Relaxed structures: Rh2PtCuAl8

In Rh2PtCuAl8, one Cu atom in 4 was replaced by Co or Pd. All runs used one cell of 48 atoms, in which the atoms and the lattice relaxed.

Co substituting for Cu in Rh2PtCuAl8 (C222), 1 in 4, relaxed in r2SCAN (doubtful: the cells may differ in a second way, such as a distortion that only some of them made, so their differences needn't come from the stated change):
{"group": "F222", "cell": {"a": 10.789, "b": 16.902, "c": 16.96}, "sites": [["Al", "16k", 0.122, 0.0381, 0.1278], ["Al", "16k", 0.1225, 0.1281, 0.76], ["Al", "16k", 0.1253, 0.2418, 0.6281], ["Al", "16k", 0.1265, 0.1282, 0.4615], ["Al", "16k", 0.1275, 0.0097, 0.6238], ["Al", "16k", 0.1281, 0.1253, 0.9897], ["Al", "16k", 0.1286, 0.1277, 0.29], ["Al", "16k", 0.1316, 0.2129, 0.1267], ["Co", "4d", 0.25, 0.25, 0.75], ["Cu", "4c", 0.25, 0.25, 0.25], ["Cu", "8f", 0, 0.2478, 0.5], ["Pt", "4a", 0, 0, 0], ["Pt", "4b", 0, 0, 0.5], ["Pt", "8i", 0.25, 0.004, 0.75], ["Rh", "8e", 0.2496, 0, 0], ["Rh", "8g", 0, 0, 0.2503], ["Rh", "8h", 0.25, 0.25, 0.5046], ["Rh", "8j", 0.0048, 0.25, 0.25]]}

Co substituting for Cu in Rh2PtCuAl8 (C222), 1 in 4, relaxed in PBEsol:
{"group": "F222", "cell": {"a": 10.534, "b": 16.722, "c": 16.755}, "sites": [["Al", "16k", 0.1194, 0.121, 0.036], ["Al", "16k", 0.1204, 0.2113, 0.3756], ["Al", "16k", 0.1224, 0.2109, 0.8757], ["Al", "16k", 0.123, 0.0363, 0.8789], ["Al", "16k", 0.1248, 0.125, 0.7087], ["Al", "16k", 0.1252, 0.1255, 0.5378], ["Al", "16k", 0.1258, 0.125, 0.2084], ["Al", "16k", 0.1297, 0.04, 0.3753], ["Co", "4a", 0, 0, 0], ["Cu", "4b", 0, 0, 0.5], ["Cu", "8h", 0.25, 0.25, 0.0011], ["Pt", "4c", 0.25, 0.25, 0.25], ["Pt", "4d", 0.25, 0.25, 0.75], ["Pt", "8g", 0, 0, 0.2506], ["Rh", "8e", 0.2448, 0, 0.5], ["Rh", "8f", 0, 0.2497, 0], ["Rh", "8i", 0.25, 0.0007, 0.75], ["Rh", "8j", 0.0001, 0.25, 0.75]]}

Co substituting for Cu in Rh2PtCuAl8 (C222), 1 in 4, relaxed in r2SCAN+rVV10 (doubtful: the cells may differ in a second way, such as a distortion that only some of them made, so their differences needn't come from the stated change):
{"group": "F222", "cell": {"a": 10.755, "b": 16.858, "c": 16.915}, "sites": [["Al", "16k", 0.1223, 0.0388, 0.1276], ["Al", "16k", 0.1224, 0.1282, 0.7617], ["Al", "16k", 0.125, 0.2401, 0.6281], ["Al", "16k", 0.1267, 0.128, 0.4611], ["Al", "16k", 0.1274, 0.0119, 0.6239], ["Al", "16k", 0.128, 0.1253, 0.9874], ["Al", "16k", 0.1284, 0.1274, 0.2904], ["Al", "16k", 0.1316, 0.2125, 0.1264], ["Co", "4d", 0.25, 0.25, 0.75], ["Cu", "4c", 0.25, 0.25, 0.25], ["Cu", "8f", 0, 0.2477, 0.5], ["Pt", "4a", 0, 0, 0], ["Pt", "4b", 0, 0, 0.5], ["Pt", "8i", 0.25, 0.0038, 0.75], ["Rh", "8e", 0.2496, 0, 0], ["Rh", "8g", 0, 0, 0.25], ["Rh", "8h", 0.25, 0.25, 0.5046], ["Rh", "8j", 0.0053, 0.25, 0.25]]}

Pd substituting for Cu in Rh2PtCuAl8 (C222), 1 in 4, relaxed in r2SCAN:
{"group": "F222", "cell": {"a": 10.654, "b": 16.714, "c": 16.806}, "sites": [["Al", "16k", 0.1155, 0.1262, 0.7883], ["Al", "16k", 0.12, 0.2175, 0.6249], ["Al", "16k", 0.1242, 0.1246, 0.2898], ["Al", "16k", 0.1245, 0.0391, 0.6246], ["Al", "16k", 0.1258, 0.0371, 0.1255], ["Al", "16k", 0.1274, 0.2137, 0.124], ["Al", "16k", 0.1281, 0.1255, 0.9611], ["Al", "16k", 0.1295, 0.126, 0.4627], ["Cu", "4c", 0.25, 0.25, 0.25], ["Cu", "8f", 0, 0.2494, 0], ["Pd", "4d", 0.25, 0.25, 0.75], ["Pt", "4a", 0, 0, 0], ["Pt", "4b", 0, 0, 0.5], ["Pt", "8i", 0.25, 0.0028, 0.75], ["Rh", "8e", 0.25, 0, 0.5], ["Rh", "8g", 0, 0, 0.2511], ["Rh", "8h", 0.25, 0.25, 0.5011], ["Rh", "8j", 0.0089, 0.25, 0.25]]}

Pd substituting for Cu in Rh2PtCuAl8 (C222), 1 in 4, relaxed in PBEsol:
{"group": "F222", "cell": {"a": 10.567, "b": 16.762, "c": 16.789}, "sites": [["Al", "16k", 0.1167, 0.126, 0.7896], ["Al", "16k", 0.1209, 0.2134, 0.625], ["Al", "16k", 0.123, 0.1247, 0.2912], ["Al", "16k", 0.1246, 0.0418, 0.6247], ["Al", "16k", 0.1256, 0.0402, 0.1253], ["Al", "16k", 0.1269, 0.2114, 0.1242], ["Al", "16k", 0.1287, 0.1254, 0.9597], ["Al", "16k", 0.1296, 0.1258, 0.461], ["Cu", "4c", 0.25, 0.25, 0.25], ["Cu", "8f", 0, 0.2495, 0], ["Pd", "4d", 0.25, 0.25, 0.75], ["Pt", "4a", 0, 0, 0], ["Pt", "4b", 0, 0, 0.5], ["Pt", "8i", 0.25, 0.0017, 0.75], ["Rh", "8e", 0.25, 0, 0], ["Rh", "8g", 0, 0, 0.2508], ["Rh", "8h", 0.25, 0.25, 0.5009], ["Rh", "8j", 0.0084, 0.25, 0.25]]}

Pd substituting for Cu in Rh2PtCuAl8 (C222), 1 in 4, relaxed in r2SCAN+rVV10:
{"group": "F222", "cell": {"a": 10.607, "b": 16.688, "c": 16.772}, "sites": [["Al", "16k", 0.1158, 0.1262, 0.7888], ["Al", "16k", 0.12, 0.2161, 0.6249], ["Al", "16k", 0.1243, 0.1246, 0.2903], ["Al", "16k", 0.1245, 0.0402, 0.6246], ["Al", "16k", 0.1257, 0.0382, 0.1255], ["Al", "16k", 0.1274, 0.2126, 0.124], ["Al", "16k", 0.1281, 0.1255, 0.9606], ["Al", "16k", 0.1292, 0.126, 0.4622], ["Cu", "4c", 0.25, 0.25, 0.25], ["Cu", "8f", 0, 0.2494, 0], ["Pd", "4d", 0.25, 0.25, 0.75], ["Pt", "4a", 0, 0, 0], ["Pt", "4b", 0, 0, 0.5], ["Pt", "8i", 0.25, 0.0026, 0.75], ["Rh", "8e", 0.25, 0, 0.5], ["Rh", "8g", 0, 0, 0.2511], ["Rh", "8h", 0.25, 0.25, 0.5011], ["Rh", "8j", 0.0088, 0.25, 0.25]]}
